Relaxed structures: NbCoSi

Films of NbCoSi with (001) faces were cut to different thicknesses. Each has the bulk's composition, and bare surfaces. Indices refer to the conventional cell of the ordered crystal (P4/nmm). The in-plane lattice was held at the bulk's, and all atoms relaxed.

NbCoSi (P4/nmm), relaxed in PBEsol (GPAW):
{"group": "P4/nmm", "origin": 2, "cell": {"a": 3.587, "c": 6.175}, "sites": [["Co", "2a", 0.25, 0.75, 0], ["Nb", "2c", 0.25, 0.25, 0.6601], ["Si", "2c", 0.25, 0.25, 0.231]]}

NbCoSi (P4/nmm), relaxed in TM (VASP):
{"group": "P4/nmm", "origin": 2, "cell": {"a": 3.584, "c": 6.193}, "sites": [["Co", "2a", 0.25, 0.75, 0], ["Nb", "2c", 0.25, 0.25, 0.6588], ["Si", "2c", 0.25, 0.25, 0.2287]]}

The (001) surface of NbCoSi (P4/nmm), 6.2 Å film, relaxed in r2SCAN (our DFT code):
6
Lattice="3.5953 0 0 0 3.5953 0 0 0 17.2049" pbc="T T F"
Nb 0 1.798 6.714
Si 1.798 0 6.954
Co 0 0 8.602
Co 1.798 1.798 8.602
Si 0 1.798 10.251
Nb 1.798 0 10.491

The (001) surface of NbCoSi (P4/nmm), 6.2 Å film, relaxed in PBEsol (GPAW):
6
Lattice="3.5876 0 0 0 3.5876 0 0 0 17.2049" pbc="T T F"
Nb 0 1.794 6.718
Si 1.794 0 6.939
Co 0 0 8.602
Co 1.794 1.794 8.602
Si 0 1.794 10.266
Nb 1.794 0 10.487

The (001) surface of NbCoSi (P4/nmm), 6.2 Å film, relaxed in TM (VASP):
6
Lattice="3.5846 0 0 0 3.5846 0 0 0 17.2049" pbc="T T F"
Nb 0 1.792 6.703
Si 1.792 0 6.959
Co 0 0 8.602
Co 1.792 1.792 8.602
Si 0 1.792 10.246
Nb 1.792 0 10.502

The (001) surface of NbCoSi (P4/nmm), 12.3 Å film, relaxed in r2SCAN (our DFT code):
12
Lattice="3.5953 0 0 0 3.5953 0 0 0 23.3767" pbc="T T F"
Nb 0 1.798 6.693
Si 1.798 0 6.992
Co 0 0 8.581
Co 1.798 1.798 8.581
Si 0 1.798 10.03
Nb 1.798 0 10.688
Nb 0 1.798 12.689
Si 1.798 0 13.347
Co 0 0 14.796
Co 1.798 1.798 14.796
Si 0 1.798 16.385
Nb 1.798 0 16.684

The (001) surface of NbCoSi (P4/nmm), 12.3 Å film, relaxed in PBEsol (GPAW):
12
Lattice="3.5876 0 0 0 3.5876 0 0 0 23.3767" pbc="T T F"
Nb 0 1.794 6.707
Si 1.794 0 6.987
Co 0 0 8.588
Co 1.794 1.794 8.588
Si 0 1.794 10.056
Nb 1.794 0 10.687
Nb 0 1.794 12.69
Si 1.794 0 13.321
Co 0 0 14.789
Co 1.794 1.794 14.789
Si 0 1.794 16.39
Nb 1.794 0 16.67

The (001) surface of NbCoSi (P4/nmm), 12.3 Å film, relaxed in TM (VASP):
12
Lattice="3.5846 0 0 0 3.5846 0 0 0 23.3767" pbc="T T F"
Nb 0 1.792 6.684
Si 1.792 0 6.996
Co 0 0 8.58
Co 1.792 1.792 8.58
Si 0 1.792 10.037
Nb 1.792 0 10.693
Nb 0 1.792 12.683
Si 1.792 0 13.34
Co 0 0 14.796
Co 1.792 1.792 14.796
Si 0 1.792 16.381
Nb 1.792 0 16.693

The (001) surface of NbCoSi (P4/nmm), 18.5 Å film, relaxed in r2SCAN (our DFT code):
18
Lattice="3.5953 0 0 0 3.5953 0 0 0 29.5486" pbc="T T F"
Nb 0 1.798 6.678
Si 1.798 0 6.983
Co 0 0 8.568
Co 1.798 1.798 8.568
Si 0 1.798 10.013
Nb 1.798 0 10.681
Nb 0 1.798 12.669
Si 1.798 0 13.361
Co 0 0 14.774
Co 1.798 1.798 14.774
Si 0 1.798 16.187
Nb 1.798 0 16.88
Nb 0 1.798 18.867
Si 1.798 0 19.535
Co 0 0 20.98
Co 1.798 1.798 20.98
Si 0 1.798 22.566
Nb 1.798 0 22.871

The (001) surface of NbCoSi (P4/nmm), 18.5 Å film, relaxed in PBEsol (GPAW):
18
Lattice="3.5876 0 0 0 3.5876 0 0 0 29.5486" pbc="T T F"
Nb 0 1.794 6.704
Si 1.794 0 6.988
Co 0 0 8.586
Co 1.794 1.794 8.586
Si 0 1.794 10.051
Nb 1.794 0 10.691
Nb 0 1.794 12.682
Si 1.794 0 13.344
Co 0 0 14.774
Co 1.794 1.794 14.774
Si 0 1.794 16.205
Nb 1.794 0 16.867
Nb 0 1.794 18.858
Si 1.794 0 19.498
Co 0 0 20.962
Co 1.794 1.794 20.962
Si 0 1.794 22.56
Nb 1.794 0 22.844

The (001) surface of NbCoSi (P4/nmm), 18.5 Å film, relaxed in TM (VASP):
18
Lattice="3.5846 0 0 0 3.5846 0 0 0 29.5486" pbc="T T F"
Nb 0 1.792 6.672
Si 1.792 0 6.989
Co 0 0 8.571
Co 1.792 1.792 8.571
Si 0 1.792 10.024
Nb 1.792 0 10.688
Nb 0 1.792 12.668
Si 1.792 0 13.354
Co 0 0 14.774
Co 1.792 1.792 14.774
Si 0 1.792 16.195
Nb 1.792 0 16.881
Nb 0 1.792 18.86
Si 1.792 0 19.525
Co 0 0 20.977
Co 1.792 1.792 20.977
Si 0 1.792 22.56
Nb 1.792 0 22.876
